Orthorhombic AlCdZr2Ni4In2 from first principles

AlCdZr2Ni4In2 was modelled from MgZrNi2In (Cmmm; itself made from Sc2Ni2In by substitution) by replacing Mg by Cd, then replacing 50% of the Cd by Al in an ordered pattern.

How was it computed?
PBEsol: plane-wave DFT (our DFT code), gave the structure
MACE-MPA-0: machine-learned potential, relaxed for itself
LAK: meta-GGA DFT (VASP), at the PBEsol geometry

Computing times, on virtual CPUs of a shared Intel Xeon (Granite Rapids) server
Method | k-points | One run
PBEsol (our DFT code) | 5×5×9 | 2.5 min on 1 CPU
LAK (VASP) | 5×5×9 | not given
MACE-MPA-0 | n/a | under 1 s on 1 CPU
One run is the wall time to compute the 10-atom cell from scratch, at fixed geometry with those k-points, plus any analysis of its bands, orbitals and charges, which differs between methods.

A machine-learned potential finds that this structure, once disturbed, distorts and gains at least 14 meV per atom. The density of states is a broadened average over interpolated bands, and can be 20% or more from the value at the Fermi level itself. The properties listed below are for a state with no moment on Ni. A review of the runs doubts the density of states, as the average over energy may be far from the value at the Fermi level itself, and can even change the other way.

What does the calculation predict?
Property | PBEsol | MACE-MPA-0 | LAK
Formation energy (eV/atom) | −0.303 | −0.283 | n/a
Volume per atom (Å³) | 16.16 | 16.87 | n/a
Bulk modulus (GPa) | n/a | 105 | n/a
Density of states within 0.4 eV of E_F (states/eV per atom) | 0.60 | n/a | 0.55

It has no band gap in PBEsol, and the states at the Fermi level are mainly Ni d and Zr d.

What is known of its stability?
At 0 K, PBEsol finds no imaginary vibration at the zone centre, though MACE-MPA-0 finds it unstable, with imaginary vibration in a supercell of 40 atoms (down to 84i cm⁻¹).

Where are the atoms?
The crystal is orthorhombic (Amm2). Its primitive cell in extended XYZ format, in Å:
10
Lattice="0 4.9237 -4.8374 0 4.9237 4.8374 3.3935 0 0" pbc="T T T"
Al 1.697 4.924 1.612
Cd 1.697 4.924 -1.615
Ni 0 4.924 3.468
Ni 0 6.134 0.132
Ni 0 3.713 0.132
Ni 0 4.924 -3.707
Zr 1.697 8.199 -0.023
Zr 1.697 1.648 -0.023
In 0 7.353 -2.406
In 0 2.494 -2.406